Computed properties of PdAuCu2Sn2 (Cmmm)

This crystal was built from PdAuCu2Sn2 (I4mm; itself made from CuAuSn by substitution) by rearranging the Pd and Au atoms into a pattern of space group Cmmm.

PBE: plane-wave DFT (VASP), gave the structure
PET-OMAD-S: machine-learned potential, relaxed for itself

Computing times, on virtual CPUs of a shared server
Method | k-points | One run
PBE (VASP) | 6×6×6 | 2.7 min on 6 CPUs
PET-OMAD-S | n/a | under 1 s on 1 CPU
One run is the wall time to compute the 12-atom cell from scratch, at fixed geometry with those k-points, plus any analysis of its bands, orbitals and charges, which differs between methods.

The density of states is a broadened average over interpolated bands, and can be 20% or more from the value at the Fermi level itself. The k-mesh alone can make changes of about 3% in the density of states, so its trend here is hardly resolved.

Orthorhombic, Cmmm (No. 65), with a = 5.661 Å, b = 13.327 Å, c = 5.709 Å
Cu 8o (0.259, 0, 0.263)
Pd 4j (0, 0.3644, 1/2)
Au 4i (0, 0.1254, 0)
Sn 4i (0, 0.3390, 0), 4j (0, 0.1614, 1/2)

At 0 K, PET-OMAD-S finds no imaginary vibration in a supercell of 48 atoms. In PBE another ordering, of space group Fmm2, lies 2 meV/atom lower.

Property | Method and value
Formation energy (eV/atom) | PBE gives −0.179, PET-OMAD-S gives −0.204
Volume per atom (Å³) | PBE gives 17.95, PET-OMAD-S gives 16.96
Bulk modulus (GPa) | PET-OMAD-S gives 112
Density of states within 0.4 eV of E_F (states/eV per atom) | PBE gives 0.33

It has no band gap in PBE. With 8×8×8 k-points in place of 6×6×6, PBE gives a density of states within 0.4 eV of E_F of 0.36 states/eV per atom.